Relaxed structures: Sc3Zn7Ga2

Films of Sc3Zn7Ga2 with (100) faces were cut to different thicknesses. Each has the bulk's composition, and bare surfaces. Indices refer to the conventional cell of the ordered crystal (C2/m). The in-plane lattice was held at the bulk's, and all atoms relaxed.

The (100) surface of Sc3Zn7Ga2 (C2/m), 4.2 Å film, relaxed in r2SCAN:
12
Lattice="8.8279 0 0 0 5.2315 0 0 0 15.8167" pbc="T T F"
Ga 1.117 0 6.528
Sc 4.987 2.616 6.746
Zn 3.496 0 6.845
Zn 7.856 1.378 6.79
Zn 7.856 3.854 6.79
Zn 5.957 0 7.908
Sc 1.543 2.616 7.908
Zn 8.419 0 8.972
Zn 4.058 1.378 9.027
Zn 4.058 3.854 9.027
Sc 6.928 2.616 9.071
Ga 1.97 0 9.288

The (100) surface of Sc3Zn7Ga2 (C2/m), 4.2 Å film, relaxed in PBEsol:
12
Lattice="8.7872 0 0 0 5.1952 0 0 0 15.8167" pbc="T T F"
Ga 1.124 0 6.541
Zn 3.502 0 6.841
Zn 7.818 1.368 6.792
Sc 4.965 2.598 6.755
Zn 7.818 3.828 6.792
Zn 5.93 0 7.908
Sc 1.536 2.598 7.908
Zn 8.357 0 8.976
Zn 4.042 1.368 9.025
Zn 4.042 3.828 9.025
Sc 6.894 2.598 9.062
Ga 1.949 0 9.275

The (100) surface of Sc3Zn7Ga2 (C2/m), 8.5 Å film, relaxed in r2SCAN:
24
Lattice="8.8279 0 0 0 5.2315 0 0 0 20.0504" pbc="T T F"
Ga 1.124 0 6.569
Zn 7.828 1.382 6.665
Sc 5.007 2.616 6.704
Zn 7.828 3.849 6.665
Zn 3.509 0 7
Zn 5.965 0 7.716
Sc 1.505 2.616 7.975
Zn 8.382 0 8.826
Sc 7.039 2.616 9.119
Zn 4.288 1.337 9.179
Zn 4.288 3.894 9.179
Ga 2.086 0 9.266
Ga 2.544 2.616 10.785
Sc 6.419 0 10.931
Zn 0.342 1.278 10.872
Zn 0.342 3.953 10.872
Zn 5.075 2.616 11.225
Sc 3.125 0 12.076
Zn 7.493 2.616 12.334
Zn 1.121 2.616 13.05
Sc 8.451 0 13.347
Zn 5.63 1.234 13.385
Zn 5.63 3.998 13.385
Ga 3.507 2.616 13.481

The (100) surface of Sc3Zn7Ga2 (C2/m), 8.5 Å film, relaxed in PBEsol:
24
Lattice="8.7872 0 0 0 5.1952 0 0 0 20.0504" pbc="T T F"
Ga 1.129 0 6.591
Zn 7.788 1.373 6.679
Sc 4.987 2.598 6.737
Zn 7.788 3.822 6.679
Zn 3.512 0 7.01
Zn 5.942 0 7.741
Sc 1.498 2.598 8
Zn 8.336 0 8.828
Sc 7.013 2.598 9.13
Zn 4.276 1.327 9.19
Zn 4.276 3.868 9.19
Ga 2.078 0 9.267
Ga 2.53 2.598 10.784
Sc 6.382 0 10.921
Zn 0.333 1.271 10.861
Zn 0.333 3.924 10.861
Zn 5.06 2.598 11.222
Sc 3.111 0 12.051
Zn 7.454 2.598 12.31
Zn 1.097 2.598 13.04
Sc 8.409 0 13.314
Zn 5.608 1.225 13.371
Zn 5.608 3.971 13.371
Ga 3.48 2.598 13.46

The (100) surface of Sc3Zn7Ga2 (C2/m), 12.7 Å film, relaxed in r2SCAN:
36
Lattice="8.8279 0 0 0 5.2315 0 0 0 24.2841" pbc="T T F"
Ga 1.132 0 6.473
Zn 7.819 1.38 6.614
Zn 7.819 3.851 6.614
Sc 4.981 2.616 6.72
Zn 3.495 0 7.01
Zn 5.969 0 7.728
Sc 1.528 2.616 7.897
Zn 8.422 0 8.737
Sc 7.063 2.616 9.073
Zn 4.324 1.333 9.227
Zn 4.324 3.898 9.227
Ga 2.112 0 9.268
Ga 2.551 2.616 10.736
Zn 0.354 1.273 10.789
Zn 0.354 3.959 10.789
Sc 6.435 0 10.883
Zn 5.074 2.616 11.339
Sc 3.087 0 12.142
Zn 7.501 2.616 12.142
Zn 1.099 2.616 12.945
Sc 8.566 0 13.401
Zn 5.82 1.273 13.496
Ga 3.622 2.616 13.548
Zn 5.82 3.959 13.496
Ga 4.061 0 15.016
Zn 1.849 1.333 15.057
Zn 1.849 3.898 15.057
Sc 7.938 2.616 15.211
Zn 6.579 0 15.547
Sc 4.646 2.616 16.387
Zn 0.205 0 16.556
Zn 2.679 0 17.274
Sc 1.192 2.616 17.564
Zn 7.182 1.38 17.67
Zn 7.182 3.851 17.67
Ga 5.041 0 17.811

The (100) surface of Sc3Zn7Ga2 (C2/m), 12.7 Å film, relaxed in PBEsol:
36
Lattice="8.7872 0 0 0 5.1952 0 0 0 24.2841" pbc="T T F"
Ga 1.14 0 6.514
Zn 7.782 1.371 6.642
Zn 7.782 3.824 6.642
Sc 4.962 2.598 6.762
Zn 3.501 0 7.034
Zn 5.947 0 7.762
Sc 1.519 2.598 7.935
Zn 8.376 0 8.759
Sc 7.036 2.598 9.091
Zn 4.314 1.324 9.247
Zn 4.314 3.871 9.247
Ga 2.106 0 9.284
Ga 2.541 2.598 10.749
Zn 0.345 1.266 10.796
Zn 0.345 3.93 10.796
Sc 6.403 0 10.892
Zn 5.06 2.598 11.342
Sc 3.072 0 12.142
Zn 7.466 2.598 12.142
Zn 1.085 2.598 12.942
Sc 8.529 0 13.392
Zn 5.8 1.266 13.488
Ga 3.604 2.598 13.535
Zn 5.8 3.93 13.488
Ga 4.039 0 15
Zn 1.831 1.324 15.037
Zn 1.831 3.871 15.037
Sc 7.896 2.598 15.193
Zn 6.556 0 15.525
Sc 4.626 2.598 16.349
Zn 0.198 0 16.522
Zn 2.644 0 17.25
Sc 1.183 2.598 17.522
Zn 7.15 1.371 17.642
Zn 7.15 3.824 17.642
Ga 5.005 0 17.77
